Relaxed structures: MoSn2

In MoSn2, a fraction x of the Mo atoms was replaced by W. Every composition used one cell of 9 atoms with 3 of these sites, and the atoms and the lattice relaxed.

WSn2 (P6222), relaxed in LDA:
{"group": "P6_222", "cell": {"a": 5.139, "c": 7.379}, "sites": [["Sn", "6j", 0.1692, 0.3383, 0.5], ["W", "3d", 0, 0.5, "1/6"]]}
